Relaxed structures: PdTe2

Hydrostatic pressure was applied to PdTe2. The atoms and the lattice relaxed at each pressure.

PdTe2 (P-3m1), relaxed in TPSS (VASP):
{"group": "P-3m1", "cell": {"a": 4.069, "c": 5.221}, "sites": [["Pd", "1a", 0, 0, 0], ["Te", "2d", "1/3", "2/3", 0.2628]]}

PdTe2 (P-3m1), relaxed in PBEsol (SIESTA):
{"group": "P-3m1", "cell": {"a": 4.064, "c": 5.117}, "sites": [["Pd", "1a", 0, 0, 0], ["Te", "2d", "1/3", "2/3", 0.2694]]}

PdTe2 (P-3m1), at 2 GPa, relaxed in PBEsol (SIESTA):
{"group": "P-3m1", "cell": {"a": 4.037, "c": 5.041}, "sites": [["Pd", "1a", 0, 0, 0], ["Te", "2d", "1/3", "2/3", 0.2734]]}

PdTe2 (P-3m1), at 4 GPa, relaxed in PBEsol (SIESTA):
{"group": "P-3m1", "cell": {"a": 4.013, "c": 4.977}, "sites": [["Pd", "1a", 0, 0, 0], ["Te", "2d", "1/3", "2/3", 0.2766]]}

PdTe2 (P-3m1), at 6 GPa, relaxed in PBEsol (SIESTA):
{"group": "P-3m1", "cell": {"a": 3.995, "c": 4.924}, "sites": [["Pd", "1a", 0, 0, 0], ["Te", "2d", "1/3", "2/3", 0.2785]]}

PdTe2 (P-3m1), at 8 GPa, relaxed in TPSS (VASP):
{"group": "P-3m1", "cell": {"a": 3.982, "c": 4.925}, "sites": [["Pd", "1a", 0, 0, 0], ["Te", "2d", "1/3", "2/3", 0.2766]]}

PdTe2 (P-3m1), at 8 GPa, relaxed in PBEsol (SIESTA):
{"group": "P-3m1", "cell": {"a": 3.976, "c": 4.885}, "sites": [["Pd", "1a", 0, 0, 0], ["Te", "2d", "1/3", "2/3", 0.28]]}
